Tetragonal LuIrFeB2 from first principles

This crystal was built from ScIrCoB2 (I-4m2) by replacing Co by Fe, then replacing Sc by Lu.

Method
r2SCAN: meta-GGA DFT (our DFT code), gave the structure
HSE06: hybrid DFT (our DFT code), relaxed for itself
PBEsol: plane-wave DFT (VASP), relaxed for itself
MACE-MPA-0: machine-learned potential, relaxed for itself

Computing times, on virtual CPUs of a shared AMD EPYC server
Method | k-points | One run
r2SCAN (our DFT code) | 10×10×10 | 74 s on 1 CPU
r2SCAN (VASP) | 10×10×10 | not given
PBEsol (VASP) | 10×10×10 | not given
MVS (VASP) | 10×10×10 | not given
r2SCAN+rVV10 (our DFT code) | 10×10×10 | 42 s on 1 CPU
HSE06 (our DFT code) | 8×8×8 | 60 s on 4 CPUs
HISS (our DFT code) | 8×8×8 | 57 s on 4 CPUs
MACE-MPA-0 | n/a | under 1 s on 1 CPU
One run is the wall time to compute the 5-atom cell from scratch, at fixed geometry with those k-points, plus any analysis of its bands, orbitals and charges, which differs between methods.

The properties listed below are for a state with no moment on Fe. HSE06 tends to make a metal's bands too wide and its moments too large, so a GGA is often nearer to measurement. The density of states is a broadened average over interpolated bands, and can be 20% or more from the value at the Fermi level itself.

Properties
Formation energy (eV/atom): r2SCAN gives −0.518, HSE06 gives −0.370, PBEsol gives −0.596, MACE-MPA-0 gives −0.560
Volume per atom (Å³): r2SCAN gives 12.56, HSE06 gives 12.90, PBEsol gives 11.90, MACE-MPA-0 gives 12.42
Bulk modulus (GPa): MACE-MPA-0 gives 69
Density of states at E_F (states/eV per atom): r2SCAN gives 0.44, HSE06 gives 0.20, PBEsol gives 0.68
Highest phonon at Γ (cm⁻¹): HSE06 gives 713, MACE-MPA-0 gives 548

It has no band gap in r2SCAN. It has none in HSE06 or HISS either.

Stability
At 0 K, HSE06 finds no imaginary vibration at the zone centre.

Structure
The crystal is tetragonal (I-4m2). Its primitive cell in extended XYZ format, in Å:
5
Lattice="-3.7179 0 0 0 3.7179 0 1.859 -1.859 -4.5447" pbc="T T T"
B -1.859 1.859 -1.34
B 0 0 -3.204
Lu 0 0 0
Fe 0 1.859 -2.272
Ir -1.859 0 -2.272